Relaxed structures: PbSi4C3Ge2

In PbSi4C3Ge2, every Pb atom was replaced by Zr, Nb or Ta. Each began in the structure of PbSi4C3Ge2, and the atoms and the lattice relaxed within its symmetry.

ZrSi4C3Ge2 (P3m1), unstable to distortion according to a learned potential, relaxed in rVV10:
{"group": "P3m1", "cell": {"a": 3.093, "c": 18.298}, "sites": [["C", "1a", 0, 0, 0.0135], ["C", "1b", "1/3", "2/3", 0.1513], ["C", "1c", "2/3", "1/3", 0.2901], ["Ge", "1a", 0, 0, 0.4631], ["Ge", "1b", "1/3", "2/3", 0.7615], ["Si", "1a", 0, 0, 0.3246], ["Si", "1b", "1/3", "2/3", 0.0458], ["Si", "1b", "1/3", "2/3", 0.6224], ["Si", "1c", "2/3", "1/3", 0.1853], ["Zr", "1a", 0, 0, 0.8923]]}
